MgZn7S5Se3 (P3m1)

The starting structure is that of ZnS (P6_3mc), with 3/8 of the S replaced by Se and 1/8 of the Zn replaced by Mg in one ordered arrangement.

How was it computed?
We optimised the atoms and lattice with plane-wave r2SCAN in our DFT code, keeping the symmetry. We then ran the hybrid HSE06 (our DFT code) on the result.

Computing times, on virtual CPUs of a shared AMD EPYC server
Method | k-points | One run
r2SCAN (our DFT code) | 7×7×1 | 57 s on 1 CPU
r2SCAN+rVV10 (our DFT code) | 7×7×1 | 34 s on 1 CPU
TASK (GPAW) | 7×7×1 | not given
HSE06 (our DFT code) | 4×4×1 | 51 s on 2 CPUs
DSH (our DFT code) | 4×4×1 | 67 s on 2 CPUs
One run is the wall time to compute the 16-atom cell from scratch, at fixed geometry with those k-points, plus any analysis of its bands, orbitals and charges, which differs between methods. One run of DSH (our DFT code) leaves out the run for its permittivity.

The formation energy's elemental references include the S8 molecule. For the thermal conductivity, force constants were fitted to randomly displaced supercells, with k-meshes of their own, for the phonons' Boltzmann equation with three-phonon, four-phonon and isotope scattering. The crystal is perfect, ordered and at its 0 K volume, and conduction and scattering by electrons are left out. With r2SCAN or PBEsol, half of about 90 measured crystals came within a fifth and nine in ten within a factor of 2, not counting the softest and most anharmonic, for which no value is given. A random alloy can conduct several times less than an ordered one, and tens of times less if its masses differ widely. A learned potential lacks long-range dipole forces, and is typically 10 to 25% from DFT.

Where are the atoms?
The crystal is trigonal (P3m1). Its primitive cell in extended XYZ format, in Å:
16
Lattice="3.9004 0 0 -1.9502 3.3779 0 0 0 25.6299" pbc="T T T"
Mg 0 0 0.1
S 0 2.252 5.634
S 0 2.252 21.51
S 0 2.252 12.037
S 1.95 1.126 18.431
S 0 0 2.554
Zn 0 2.252 19.17
Zn 0 2.252 3.301
Zn 1.95 1.126 22.238
Zn 1.95 1.126 6.365
Zn 0 2.252 9.71
Zn 0 0 12.765
Zn 1.95 1.126 16.104
Se 0 0 15.216
Se 1.95 1.126 24.685
Se 1.95 1.126 8.821

What does the calculation predict?
Property | Method and value
Band gap (eV) | r2SCAN gives 2.11, HSE06 gives 2.69
Formation energy (eV/atom) | r2SCAN gives −0.995
Volume per atom (Å³) | r2SCAN gives 21.10
Mean lattice thermal conductivity at 300 K (W/(m K)) | r2SCAN gives 12.1

In r2SCAN the gap is direct; the valence edge is mainly Se p; the conduction edge is mainly Zn s and S s.

What is known of its stability?
At 0 K, r2SCAN finds no imaginary vibration at the zone centre.